ZnHg3SSe2Te (Pmm2)

ZnHg3SSe2Te was built from Hg4SSe2Te (Pmm2; itself made from Hg2SSe by substitution) by replacing 25% of the Hg by Zn in an ordered pattern.

How was it computed?
r2SCAN: meta-GGA DFT (our DFT code), gave the structure
HSE06: hybrid DFT (our DFT code), relaxed for itself

Computing times, on virtual CPUs of a shared AMD EPYC server
Method | k-points | One run
r2SCAN (our DFT code) | 6×3×4 | 64 s on 1 CPU
HSE06 (our DFT code) | 4×2×3 | 77 s on 1 CPU
One run is the wall time to compute the 8-atom cell from scratch, at fixed geometry with those k-points, plus any analysis of its bands, orbitals and charges, which differs between methods. Semilocal runs correct the energies, forces and stresses of HSE06 (our DFT code) for a coarse k-mesh, and a single run's time leaves them out.

Spin-orbit coupling is left out of the properties listed below, though the crystal holds Hg and Te. The formation energy's elemental references include the S8 molecule. The HSE06 k-mesh is coarse, which can put its gap about 0.1 eV off.

Where are the atoms?
The crystal is orthorhombic (Pmm2). Its primitive cell in JSON:
{"lattice_angstrom": [[4.2547, 0.0, 0.0], [0.0, 8.6672, 0.0], [0.0, 0.0, 6.0701]], "species": ["S", "Se", "Se", "Te", "Zn", "Hg", "Hg", "Hg"], "fractional": [[0.5, 0.0, 0.0358], [0.0, 0.7764, 0.4822], [0.0, 0.2236, 0.4822], [0.5, 0.5, 0.9847], [0.0, 0.0, 0.228], [0.5, 0.7788, 0.7505], [0.0, 0.5, 0.2862], [0.5, 0.2212, 0.7505]]}

What does the calculation predict?
Band gap (eV): r2SCAN gives 0.00, HSE06 gives 0.16
Formation energy (eV/atom): r2SCAN gives −0.357, HSE06 gives −0.404
Volume per atom (Å³): r2SCAN gives 27.98, HSE06 gives 28.05

It has no band gap in r2SCAN. The hybrid PBE0 in the program VASP has no result, as it ends with partly filled bands, in which exact exchange at long range can trap a run.

What is known of its stability?
At 0 K, r2SCAN finds no imaginary vibration at the zone centre, though the machine-learned potential PET-OMAD-S finds a vibration that is very soft or unstable. Its r2SCAN energy of mixing from Hg4SSe2Te and Zn4SSe2Te in the Pmm2 structure is +7 meV/atom.